Relaxed structures: RhAl

Superlattices of RhAl and RhGa were built with (111) interfaces. Each has n planes of Al and then n of Ga, and n was varied. Each stands free: its atoms and lattice relaxed, so the two kinds of layer share one in-plane lattice. The two pure crystals are given unstrained, in the same structure.

Rh2AlGa (Fm-3m), 1 + 1 superlattice, relaxed in PBEsol (VASP):
{"group": "Fm-3m", "cell": {"a": 5.964}, "sites": [["Al", "4b", 0, 0, 0.5], ["Ga", "4a", 0, 0, 0], ["Rh", "8c", 0.25, 0.25, 0.25]]}

Rh2AlGa (R-3m), 2 + 2 superlattice, relaxed in PBEsol (VASP):
{"group": "R-3m", "cell": {"a": 4.217, "c": 20.671}, "sites": [["Al", "6c", 0, 0, 0.3743], ["Ga", "6c", 0, 0, 0.1241], ["Rh", "3a", 0, 0, 0], ["Rh", "3b", 0, 0, 0.5], ["Rh", "6c", 0, 0, 0.2502]]}

Rh2AlGa (P-3m1), 3 + 3 superlattice, relaxed in PBEsol (VASP):
{"group": "P-3m1", "cell": {"a": 4.215, "c": 10.351}, "sites": [["Al", "1b", 0, 0, 0.5], ["Al", "2d", "1/3", "2/3", 0.335], ["Ga", "1a", 0, 0, 0], ["Ga", "2d", "1/3", "2/3", 0.8309], ["Rh", "2c", 0, 0, 0.252], ["Rh", "2d", "1/3", "2/3", 0.0842], ["Rh", "2d", "1/3", "2/3", 0.5822]]}

Rh2AlGa (R-3m), 4 + 4 superlattice, relaxed in r2SCAN (VASP):
{"group": "R-3m", "cell": {"a": 4.226, "c": 41.501}, "sites": [["Al", "6c", 0, 0, 0.0618], ["Al", "6c", 0, 0, 0.3127], ["Ga", "6c", 0, 0, 0.1877], ["Ga", "6c", 0, 0, 0.4367], ["Rh", "3a", 0, 0, 0], ["Rh", "3b", 0, 0, 0.5], ["Rh", "6c", 0, 0, 0.1244], ["Rh", "6c", 0, 0, 0.2508], ["Rh", "6c", 0, 0, 0.3745]]}

Rh2AlGa (R-3m), 4 + 4 superlattice, relaxed in PBEsol (VASP):
{"group": "R-3m", "cell": {"a": 4.216, "c": 41.407}, "sites": [["Al", "6c", 0, 0, 0.0619], ["Al", "6c", 0, 0, 0.3127], ["Ga", "6c", 0, 0, 0.1877], ["Ga", "6c", 0, 0, 0.4368], ["Rh", "3a", 0, 0, 0], ["Rh", "3b", 0, 0, 0.5], ["Rh", "6c", 0, 0, 0.1244], ["Rh", "6c", 0, 0, 0.2508], ["Rh", "6c", 0, 0, 0.3745]]}

RhGa (Pm-3m), relaxed in r2SCAN (VASP):
{"group": "Pm-3m", "cell": {"a": 3.005}, "sites": [["Ga", "1b", 0.5, 0.5, 0.5], ["Rh", "1a", 0, 0, 0]]}
